Crystal record: Pb2Sn2Te3Se (I4/mmm)

Pb2Sn2Te3Se was derived from PbSnTe2 (P4/mmm; itself made from PbTe by substitution) by replacing 25% of the Te by Se in an ordered pattern.

Method
VASP relaxed the cell in PBEsol, with PBE PAW potentials (Se, Sn_d, Te, Pb_d), a 450 eV cutoff, Gaussian smearing of 0.02 eV. A copy was also relaxed with the machine-learned potential PET-OMat-S.

Computing times, on virtual CPUs of a shared server
Method | k-points | One run
PBEsol (VASP) | 5×5×5 | 2.7 min on 1 CPU
SCAN (VASP) | 5×5×5 | 3.4 min on 1 CPU
PET-OMat-S | n/a | under 1 s on 1 CPU
One run is the wall time to compute the 8-atom cell from scratch, at fixed geometry with those k-points, plus any analysis of its bands, orbitals and charges, which differs between methods.

A machine-learned potential finds that this structure, once disturbed, distorts and gains at least 12 meV per atom.

Structure
data_Pb2Sn2Te3Se
_symmetry_space_group_name_H-M 'I4/mmm'
_symmetry_Int_Tables_number 139
_cell_length_a 6.308
_cell_length_b 6.308
_cell_length_c 12.56
_cell_angle_alpha 90
_cell_angle_beta 90
_cell_angle_gamma 90
loop_
_atom_site_label
_atom_site_fract_x
_atom_site_fract_y
_atom_site_fract_z
Sn1 0 0.5 0
Se1 0 0 0
Te1 0 0 0.5
Te2 0 0.5 0.25
Pb1 0 0 0.2401

Sn has 2 Se at 3.15 and 4 Te at 3.14 to 3.15 Å.

Properties
Formation energy (eV/atom): PBEsol gives −0.344, PET-OMat-S gives −0.368
Volume per atom (Å³): PBEsol gives 31.23, PET-OMat-S gives 33.07
Bulk modulus (GPa): PET-OMat-S gives 41

It has no band gap in PBEsol.

Stability
At 0 K, PET-OMat-S finds it unstable, with imaginary vibration at the zone centre (down to 78i cm⁻¹).